Relaxed structures: Hf3S4Se2

One point defect at a time was put into Hf3S4Se2: S vacancy (site 2 of 2); H interstitial; Cu interstitial. The perfect cell has 36 atoms. Its lattice was held, and the atoms relaxed.

Hf3S4Se2 (P-3m1), relaxed in PBE+D3(BJ) (VASP):
{"group": "P-3m1", "cell": {"a": 3.638, "c": 17.603}, "sites": [["Hf", "1a", 0, 0, 0], ["Hf", "2c", 0, 0, 0.3241], ["S", "2d", "1/3", "2/3", 0.244], ["S", "2d", "1/3", "2/3", 0.9184], ["Se", "2d", "1/3", "2/3", 0.5828]]}

A neutral S vacancy (site 2 of 2) in Hf3S4Se2 (P-3m1), 36-atom cell, spin-polarized, relaxed in PBE+D3(BJ) (VASP):
{"group": "P3m1", "cell": {"a": 7.276, "c": 17.603}, "sites": [["Hf", "1b", "1/3", "2/3", 0.3244], ["Hf", "1b", "1/3", "2/3", 0.6765], ["Hf", "1b", "1/3", "2/3", 0.998], ["Hf", "3d", 0.3332, 0.1666, 0.3245], ["Hf", "3d", 0.3335, 0.1667, 0], ["Hf", "3d", 0.3417, 0.1709, 0.6745], ["S", "1a", 0, 0, 0.0815], ["S", "1c", "2/3", "1/3", 0.2445], ["S", "1c", "2/3", "1/3", 0.9184], ["S", "3d", 0.0018, 0.5009, 0.0809], ["S", "3d", 0.1656, 0.3312, 0.9173], ["S", "3d", 0.1667, 0.3334, 0.2444], ["S", "3d", 0.5013, 0.0026, 0.7567], ["Se", "1a", 0, 0, 0.4177], ["Se", "1c", "2/3", "1/3", 0.5807], ["Se", "3d", 0.0002, 0.5001, 0.4179], ["Se", "3d", 0.1652, 0.3303, 0.5843]]}

A neutral H interstitial in Hf3S4Se2 (P-3m1), 36-atom cell, relaxed in PBE+D3(BJ) (VASP):
{"group": "P3m1", "cell": {"a": 7.276, "c": 17.603}, "sites": [["H", "1b", "1/3", "2/3", 0.8286], ["Hf", "1c", "2/3", "1/3", 0.3221], ["Hf", "1c", "2/3", "1/3", 0.6724], ["Hf", "1c", "2/3", "1/3", 0.9995], ["Hf", "3d", 0.1601, 0.3202, 0.6709], ["Hf", "3d", 0.1663, 0.3326, 0], ["Hf", "3d", 0.1667, 0.3335, 0.3223], ["S", "1a", 0, 0, 0.2423], ["S", "1a", 0, 0, 0.9181], ["S", "1b", "1/3", "2/3", 0.0811], ["S", "1b", "1/3", "2/3", 0.7511], ["S", "3d", 0, 0.5, 0.2421], ["S", "3d", 0.0001, 0.5001, 0.9176], ["S", "3d", 0.3329, 0.1665, 0.7535], ["S", "3d", 0.3343, 0.1671, 0.0812], ["Se", "1a", 0, 0, 0.5747], ["Se", "1b", "1/3", "2/3", 0.4153], ["Se", "3d", 0.0025, 0.5012, 0.5809], ["Se", "3d", 0.3337, 0.1668, 0.4153]]}

A neutral Cu interstitial in Hf3S4Se2 (P-3m1), 36-atom cell, spin-polarized, relaxed in PBE+D3(BJ) (VASP):
{"group": "P3m1", "cell": {"a": 7.276, "c": 17.603}, "sites": [["Cu", "1b", "1/3", "2/3", 0.7938], ["Hf", "1a", 0, 0, 0.0008], ["Hf", "1a", 0, 0, 0.323], ["Hf", "1a", 0, 0, 0.666], ["Hf", "3d", 0.0001, 0.5, 0.3228], ["Hf", "3d", 0.5007, 0.0014, 0.6724], ["Hf", "3d", 0.5025, 0.005, 0.0028], ["S", "1b", "1/3", "2/3", 0.2427], ["S", "1b", "1/3", "2/3", 0.9212], ["S", "1c", "2/3", "1/3", 0.0854], ["S", "1c", "2/3", "1/3", 0.7539], ["S", "3d", 0.161, 0.3221, 0.7543], ["S", "3d", 0.1667, 0.3335, 0.0826], ["S", "3d", 0.333, 0.1665, 0.2429], ["S", "3d", 0.335, 0.1675, 0.9195], ["Se", "1b", "1/3", "2/3", 0.5803], ["Se", "1c", "2/3", "1/3", 0.4157], ["Se", "3d", 0.1668, 0.3336, 0.416], ["Se", "3d", 0.3364, 0.1682, 0.578]]}
